Relaxed structures: Na2In2GeSe6

One point defect at a time was put into Na2In2GeSe6: Se vacancy (site 2 of 6); Se vacancy (site 5 of 6); Na-on-In antisite (site 2 of 2). The perfect cell has 44 atoms. Its lattice was held, and the atoms relaxed.

Na2In2GeSe6 (Cc), relaxed in r2SCAN:
{"group": "Cc", "cell": {"a": 12.748, "b": 8.262, "c": 12.945, "beta": 108.63}, "sites": [["Ge", "4a", 0.2882, 0.2228, 0.2498], ["In", "4a", 0.0341, 0.4202, 0.3087], ["In", "4a", 0.3515, 0.0594, 0.005], ["Na", "4a", 0.214, 0.294, 0.6683], ["Na", "4a", 0.4938, 0.4256, 0.4933], ["Se", "4a", 0.0156, 0.2776, 0.4794], ["Se", "4a", 0.2094, 0.0002, 0.3104], ["Se", "4a", 0.2121, 0.2462, 0.0599], ["Se", "4a", 0.2464, 0.4578, 0.3348], ["Se", "4a", 0.4129, 0.1992, 0.6235], ["Se", "4a", 0.4828, 0.229, 0.2983]]}

Na2In2GeSe6 (Cc), relaxed in HSE06:
{"group": "Cc", "cell": {"a": 12.765, "b": 8.329, "c": 12.988, "beta": 108.38}, "sites": [["Ge", "4a", 0.288, 0.2196, 0.2498], ["In", "4a", 0.0333, 0.4199, 0.3083], ["In", "4a", 0.3533, 0.0571, 0.0058], ["Na", "4a", 0.2136, 0.2921, 0.6683], ["Na", "4a", 0.4929, 0.4265, 0.4924], ["Se", "4a", 0.015, 0.2789, 0.4786], ["Se", "4a", 0.2112, 0.0005, 0.8127], ["Se", "4a", 0.2133, 0.2393, 0.0608], ["Se", "4a", 0.2445, 0.4548, 0.3312], ["Se", "4a", 0.4135, 0.1982, 0.6241], ["Se", "4a", 0.4821, 0.2258, 0.2994]]}

A neutral Se vacancy (site 2 of 6) in Na2In2GeSe6 (Cc), 44-atom cell, relaxed in r2SCAN:
43
Lattice="0 8.2616 0 -12.7484 0 0.0163 2.254 -4.1308 12.2631" pbc="T T T"
In -1.949 4.548 0.082
Se -10.262 1.663 0.591
Se -3.969 6.065 0.779
Se -1.732 2.406 1.545
Se -7.952 6.417 1.52
Na -10.715 5.787 2.013
Na -4.491 1.764 2.139
Ge -10.08 1.66 2.951
Ge -3.754 5.922 3.117
In -7.215 -0.723 3.725
Se -7.842 1.832 3.668
Se -1.459 5.956 3.653
Se -11.324 -0.133 3.823
In -0.925 3.387 3.812
Se -11.033 3.63 3.909
Se -5.037 4.138 3.943
Se -4.617 -0.354 4.117
Se -8.008 -1.777 5.952
Na -1.901 -0.644 6.031
Se -1.918 2.326 5.958
Na -8.732 3.626 5.997
In -10.258 -0.525 6.205
In -4.057 3.807 6.379
Se 0.531 -2.139 6.859
Se -6.243 2.736 7.351
Na -5.9 -0.354 7.504
Se -10.088 1.602 7.68
Se -3.584 -2.305 7.751
Na -0.071 2.325 8.209
Ge 0.67 -1.92 9.193
Se -3.488 2.266 9.738
Ge -5.85 2.708 9.746
Se -9.809 -1.97 9.832
Se -0.648 -0.111 9.933
In -9.263 0.586 9.936
In -2.795 4.792 9.946
Se -0.22 4.399 10.223
Se -6.666 0.491 10.271
Se -3.91 -2.428 12.017
Se -10.251 1.764 12.02
In -5.996 -3.993 12.081
Na -4.138 0.483 12.073
Na 2.072 -3.6 12.226

A neutral Se vacancy (site 2 of 6) in Na2In2GeSe6 (Cc), 44-atom cell, relaxed in PBEsol:
43
Lattice="0 8.2344 0 -12.608 0 0.0346 2.2115 -4.1172 12.0991" pbc="T T T"
Na -0.166 0.531 0.011
In -1.973 4.559 0.059
Se -10.15 1.699 0.559
Se -3.958 6.12 0.731
Se -1.749 2.414 1.499
Se -7.854 6.387 1.511
Na -10.595 5.724 1.996
Na -4.458 1.746 2.16
Ge -9.959 1.649 2.924
Ge -3.711 5.923 3.069
Se -7.714 1.831 3.642
Se -1.397 5.951 3.563
In -7.122 -0.724 3.708
Se -11.231 -0.151 3.762
In -0.933 3.383 3.757
Se -10.912 3.607 3.912
Se -5.041 4.151 3.872
Se -4.54 -0.342 4.135
Se -7.909 -1.788 5.92
Na -1.853 -0.637 5.949
Se -1.937 2.314 5.88
Na -8.672 3.635 5.943
In -10.163 -0.556 6.132
In -4.053 3.803 6.294
Se 0.511 -2.203 6.731
Se -6.218 2.704 7.254
Na -5.832 -0.339 7.44
Se -3.543 -2.289 7.645
Se -9.999 1.585 7.569
Na -0.091 2.337 8.108
Ge 0.648 -1.928 9.067
Se -3.42 2.245 9.581
Ge -5.786 2.7 9.64
Se -9.68 -1.965 9.711
Se -0.718 -0.126 9.764
In -9.178 0.584 9.817
In -2.764 4.771 9.824
Se -0.208 4.37 10.143
Se -6.595 0.489 10.197
In -5.95 -3.977 11.938
Se -3.878 -2.419 11.882
Na -4.08 0.463 11.927
Se -10.18 1.775 11.871

A neutral Se vacancy (site 2 of 6) in Na2In2GeSe6 (Cc), 44-atom cell, relaxed in HSE06:
43
Lattice="0 8.3294 0 -12.7645 0 -0.0076 2.28 -4.1647 12.3269" pbc="T T T"
In -1.938 4.57 0.089
Se -10.277 1.621 0.575
Se -3.966 6.055 0.797
Se -7.963 6.482 1.507
Se -1.725 2.438 1.557
Na -10.735 5.836 1.999
Na -4.488 1.765 2.131
Ge -10.097 1.646 2.933
Ge -3.758 5.932 3.133
Se -7.86 1.819 3.649
In -7.23 -0.731 3.713
Se -1.469 5.975 3.688
Se -11.317 -0.141 3.839
In -0.922 3.41 3.827
Se -11.044 3.627 3.868
Se -5.019 4.147 3.985
Se -4.63 -0.397 4.089
Se -8.016 -1.774 5.943
Se -1.903 2.348 5.976
Na -8.692 3.654 5.992
Na -1.902 -0.649 6.057
In -10.245 -0.499 6.219
In -4.029 3.836 6.415
Se 0.555 -2.087 6.909
Se -6.207 2.773 7.406
Na -5.924 -0.37 7.547
Se -10.065 1.617 7.701
Se -3.575 -2.342 7.781
Na -0.045 2.349 8.247
Ge 0.685 -1.89 9.241
Se -3.468 2.311 9.8
Ge -5.829 2.746 9.797
Se -9.819 -1.937 9.881
Se -0.619 -0.09 10.006
In -9.264 0.613 9.969
In -2.789 4.836 9.98
Se -0.208 4.478 10.23
Se -6.664 0.532 10.296
In -5.967 -4.034 12.135
Se -3.9 -2.455 12.052
Na -4.129 0.479 12.125
Se -10.256 1.781 12.054
Na 2.073 -3.631 12.274

A neutral Se vacancy (site 5 of 6) in Na2In2GeSe6 (Cc), 44-atom cell, relaxed in r2SCAN:
43
Lattice="0 8.2616 0 -12.7484 0 0.0163 2.254 -4.1308 12.2631" pbc="T T T"
In -1.964 4.53 0.114
Se -10.263 2.003 0.695
Se -4.099 5.856 0.838
Se -7.992 6.66 1.549
Se -1.647 2.426 1.616
Na -4.503 1.965 2.046
Na -10.733 5.92 2.047
Ge -10.058 1.89 3.025
Ge -3.726 5.974 3.149
Se -1.399 6.082 3.544
Se -7.763 1.953 3.605
In -7.163 -0.601 3.796
Se -11.317 0.063 3.812
In -0.796 3.531 3.82
Se -4.557 -0.236 4.03
Se -10.927 3.837 4.063
Se -4.858 4.265 4.275
Na -1.944 -0.343 5.75
Se -8.133 -1.819 5.863
Se -1.621 2.462 6.01
Na -8.314 3.488 6.046
In -10.338 -0.471 6.199
In -3.76 3.847 6.698
Se 0.338 -1.953 6.822
Se -5.783 2.103 6.899
Se -9.952 1.644 7.65
Na -6.534 -1.83 8.26
Na 0.127 2.369 8.276
Ge 0.512 -1.864 9.167
Ge -5.801 2.154 9.233
In -3.055 4.655 9.484
Se -9.955 -1.952 9.78
Se -0.669 0.002 9.948
In -9.341 0.601 9.948
Se -7.092 4.007 9.924
Se -3.59 2.097 10.003
Se -0.455 4.472 10.13
Se -6.754 0.229 10.244
Se -3.829 -2.353 11.695
Se -10.294 1.8 12.027
In -5.983 -3.66 12.249
Na 2.156 -3.528 12.185
Na -4.444 0.445 12.264

A neutral Se vacancy (site 5 of 6) in Na2In2GeSe6 (Cc), 44-atom cell, relaxed in PBEsol:
43
Lattice="0 8.2344 0 -12.608 0 0.0346 2.2115 -4.1172 12.0991" pbc="T T T"
In -1.99 4.538 0.099
Na -6.617 4.558 0.067
Se -10.182 2.064 0.66
Se -4.088 5.919 0.803
Se -7.916 6.669 1.516
Se -1.655 2.434 1.581
Na -4.47 1.891 2.025
Na -10.616 5.857 2.036
Ge -9.95 1.895 2.994
Ge -3.689 5.965 3.121
Se -7.64 1.964 3.545
Se -1.348 6.078 3.489
Se -11.24 0.062 3.74
In -7.093 -0.587 3.765
In -0.788 3.529 3.772
Se -4.5 -0.23 4.059
Se -10.792 3.827 4.09
Se -4.848 4.243 4.222
Na -1.928 -0.355 5.739
Se -8.06 -1.832 5.801
Se -1.597 2.442 5.948
Na -8.178 3.471 6.002
In -10.266 -0.498 6.116
In -3.736 3.804 6.615
Se 0.305 -2.025 6.697
Se -5.708 2.016 6.781
Se -9.847 1.622 7.534
Na -6.403 -1.767 8.153
Na 0.143 2.402 8.206
Ge 0.495 -1.87 9.046
Ge -5.735 2.129 9.123
In -3.041 4.629 9.355
Se -9.815 -1.963 9.647
Se -7.048 4.001 9.746
Se -0.724 0.002 9.776
In -9.254 0.588 9.828
Se -3.511 2.074 9.889
Se -0.471 4.463 10.069
Se -6.682 0.225 10.188
Se -3.817 -2.317 11.524
Se -10.223 1.807 11.877
Na 2.118 -3.515 12.04
In -5.97 -3.612 12.071

A neutral Se vacancy (site 5 of 6) in Na2In2GeSe6 (Cc), 44-atom cell, relaxed in HSE06:
43
Lattice="0 8.3294 0 -12.7645 0 -0.0076 2.28 -4.1647 12.3269" pbc="T T T"
In -1.949 4.557 0.126
Se -10.25 1.972 0.689
Se -4.102 5.831 0.866
Se -7.989 6.718 1.543
Se -1.625 2.461 1.628
Na -4.48 1.958 2.019
Na -10.737 5.974 2.032
Ge -10.067 1.879 3.02
Ge -3.73 5.995 3.174
Se -7.78 1.936 3.623
Se -1.403 6.113 3.557
In -7.172 -0.612 3.791
Se -11.312 0.057 3.831
In -0.791 3.567 3.834
Se -4.565 -0.264 3.999
Se -10.936 3.845 4.018
Se -4.841 4.302 4.337
Na -1.876 -0.288 5.693
Se -8.148 -1.833 5.852
Se -1.603 2.509 6.029
Na -8.306 3.509 6.048
In -10.323 -0.456 6.214
In -3.736 3.887 6.749
Se 0.359 -1.905 6.868
Se -5.763 2.159 6.94
Se -9.95 1.647 7.676
Na -6.653 -1.861 8.318
Na 0.136 2.385 8.32
Ge 0.522 -1.844 9.212
Ge -5.793 2.188 9.27
In -3.048 4.682 9.524
Se -9.965 -1.93 9.822
Se -0.64 0.014 10.03
In -9.347 0.62 9.98
Se -7.081 4.028 9.991
Se -3.593 2.132 10.067
Se -0.44 4.54 10.137
Se -6.758 0.254 10.25
Se -3.824 -2.385 11.723
Se -10.292 1.813 12.062
Na 2.196 -3.552 12.241
In -5.948 -3.718 12.301
Na -4.439 0.432 12.299

A neutral Na-on-In antisite (site 2 of 2) in Na2In2GeSe6 (Cc), 44-atom cell, spin-polarized, relaxed in r2SCAN:
44
Lattice="0 8.2616 0 -12.7484 0 0.0163 2.254 -4.1308 12.2631" pbc="T T T"
In -8.174 0.542 0.119
Se -10.255 1.985 0.748
Se -4.016 6.692 0.968
Se -1.314 2.736 1.342
Se -7.803 6.697 1.609
Na -4.058 1.468 2.016
Na -10.548 5.825 2.035
Ge -10.097 1.853 3.089
Ge -3.832 6.131 3.229
Se -7.825 1.965 3.71
In -0.82 3.588 3.702
Se -4.975 4.15 3.725
Se -1.504 6.159 3.683
Se -11.29 -0.021 3.845
In -7.159 -0.551 3.926
Se -10.962 3.808 4.11
Se -4.611 -0.257 4.44
Se -1.808 2.315 5.725
Se -8.099 -1.869 5.921
Na -8.58 3.503 6.149
In -4.02 3.615 6.138
In -10.302 -0.556 6.237
Na -1.867 -0.62 6.389
Se 0.62 5.881 6.71
Se -6.009 2.107 6.931
Se -3.711 -2.529 7.602
Se -10.064 1.549 7.748
Na -0.044 2.444 8.039
Na -6.393 -1.705 8.251
Ge 0.476 -1.885 9.027
Se -0.983 -0.119 9.302
Ge -5.806 2.283 9.267
Se -10 -1.966 9.762
Se -3.531 2.253 9.898
In -2.899 4.821 9.88
Se -7.021 4.137 10.041
In -9.337 0.548 10.057
Se -0.321 4.434 10.163
Se -6.694 0.334 10.298
Na -0.251 0.556 11.909
Se -3.729 -2.246 12.029
Na 2.218 -3.654 12.182
Na -4.233 0.598 12.232
Se -10.334 1.486 12.23

A neutral Na-on-In antisite (site 2 of 2) in Na2In2GeSe6 (Cc), 44-atom cell, spin-polarized, relaxed in PBEsol:
44
Lattice="0 8.2344 0 -12.608 0 0.0346 2.2115 -4.1172 12.0991" pbc="T T T"
In -8.161 0.596 0.097
Na -6.261 4.793 0.114
Se -10.142 2.188 0.724
Se -3.826 6.498 0.833
Se -7.901 6.686 1.534
Se -1.381 2.275 1.587
Na -4.042 1.184 1.874
Na -10.63 5.744 1.93
Ge -9.991 1.887 3.065
Ge -3.73 6.017 3.115
Se -7.686 1.951 3.624
Se -4.893 4.035 3.634
Se -11.242 0.005 3.729
Se -1.406 6.003 3.682
In -7.105 -0.588 3.802
In -0.82 3.41 3.768
Se -10.84 3.817 4.151
Se -4.551 -0.352 4.341
Se -8.034 -1.846 5.839
Se -1.765 2.31 5.894
In -10.235 -0.532 6.096
Na -8.392 3.512 6.053
In -4.001 3.584 6.071
Na -1.901 -0.579 6.29
Se 0.555 5.876 6.589
Se -5.94 2.006 6.84
Se -3.718 -2.496 7.478
Se -9.984 1.6 7.539
Na -6.328 -1.514 8.133
Na -0.022 2.451 8.183
Ge 0.423 -1.811 8.914
Ge -5.752 2.312 9.175
Se -1.078 -0.082 9.255
Se -9.881 -1.83 9.597
Se -3.465 2.289 9.807
Se -6.997 4.204 9.833
In -2.893 4.865 9.756
In -9.249 0.709 9.876
Se -0.325 4.529 10.154
Se -6.645 0.404 10.276
Se -3.754 -2.194 11.888
Na -0.051 0.189 11.922
Se -10.336 1.808 11.874
Na -10.269 -3.569 11.993
